Computed properties of SnSi5Ge8 (Cm)

This crystal was built from Sn3Ge4 (C2/m; itself made from Ge by substitution) by replacing 83.3% of the Sn by Si in an ordered pattern.

The geometry is from r2SCAN (VASP, 500 eV cutoff) under symmetry constraints. Values from PBEsol (GPAW) and the machine-learned potential MACE-MPA-0 follow a separate relaxation.

Computing times, on virtual CPUs of a shared Intel Xeon server
Method | k-points | One run
r2SCAN (VASP) | 8×8×3 | not given
r2SCAN (GPAW) | 8×8×3 | 16 min on 8 CPUs
PBEsol (GPAW) | 8×8×3 | 4.2 min on 8 CPUs
MACE-MPA-0 | n/a | under 1 s on 1 CPU
One run is the wall time to compute the 14-atom cell from scratch, at fixed geometry with those k-points, plus any analysis of its bands, orbitals and charges, which differs between methods.

The crystal is monoclinic (Cm). Its primitive cell in POSCAR format:
SnSi5Ge8
1.0
6.6149 -1.9929 0.002
6.6149 1.9929 0.002
-1.199 0 11.9211
Ge Si Sn
8 5 1
Direct
0.2556 0.2556 0.4469
0.7279 0.7279 0.5598
0.0167 0.0167 0.7046
0.3009 0.3009 0.8354
0.5924 0.5924 0.9821
0.4104 0.4104 0.0145
0.7024 0.7024 0.1619
0.987 0.987 0.2871
0.5553 0.5553 0.6032
0.8383 0.8383 0.7325
0.1259 0.1259 0.8779
0.8761 0.8761 0.1179
0.1634 0.1634 0.2638
0.4475 0.4475 0.4122

At 0 K, MACE-MPA-0 finds no imaginary vibration in a supercell of 56 atoms. In r2SCAN it is unstable against its elements.

Property | r2SCAN | PBEsol | MACE-MPA-0
Band gap (eV) | 0.53 | 0.25 | n/a
Formation energy (eV/atom) | 0.036 | 0.037 | 0.039
Volume per atom (Å³) | 22.45 | 22.55 | 22.84
Bulk modulus (GPa) | n/a | n/a | 72
Harmonic-mean electron mass (m_e) | 0.255 | n/a | n/a
Harmonic-mean hole mass (m_e) | 0.14 | n/a | n/a

In r2SCAN the gap is indirect.